Monoclinic Ga6NSbP2As2 from first principles

This crystal was built from In6NP3As2 (Pm; itself made from InP by substitution) by replacing In by Ga, then replacing 33.3% of the P by Sb in an ordered pattern.

How was it computed?
Structure relaxed by r2SCAN in the program VASP. Relaxed separately: PBEsol (VASP) and the machine-learned potential PET-OMAD-S.

Computing times, on virtual CPUs of a shared Intel Xeon server
Method | k-points | One run
r2SCAN (VASP) | 5×8×4 | 3 min on 12 CPUs
PBEsol (VASP) | 5×8×4 | 2.3 min on 6 CPUs
HSE06 (VASP) | 6×8×4 | 76 min on 16 CPUs
PET-OMAD-S | n/a | under 1 s on 1 CPU
One run is the wall time to compute the 12-atom cell from scratch, at fixed geometry with those k-points, plus any analysis of its bands, orbitals and charges, which differs between methods. HSE06 (VASP) takes its exact exchange from every second k-point along each axis.

The formation energy's elemental references include orthorhombic P.

Where are the atoms?
The crystal is monoclinic (Pm). Its primitive cell in POSCAR format:
Ga6NSbP2As2
1.0
6.766 0 -0.0035
0 3.8739 0
-0.0052 0 9.4765
N Sb P As Ga
1 1 2 2 6
Direct
0.0123 0 0.7627
0.8427 0.5 0.4327
0.3162 0 0.4154
0.1648 0.5 0.0672
0.4981 0.5 0.7435
0.6728 0 0.0789
0.0123 0 0.9731
0.4922 0.5 0.9959
0.2911 0 0.6753
0.1784 0.5 0.3137
0.8801 0.5 0.7049
0.6391 0 0.3366

What does the calculation predict?
Formation energy (eV/atom): r2SCAN gives −0.287, PBEsol gives −0.194, PET-OMAD-S gives −0.202
Volume per atom (Å³): r2SCAN gives 20.70, PBEsol gives 20.52, PET-OMAD-S gives 20.45
Bulk modulus (GPa): PET-OMAD-S gives 73

It has no band gap in r2SCAN. It has none in HSE06 either.

What is known of its stability?
At 0 K, PET-OMAD-S finds no imaginary vibration in a supercell of 48 atoms.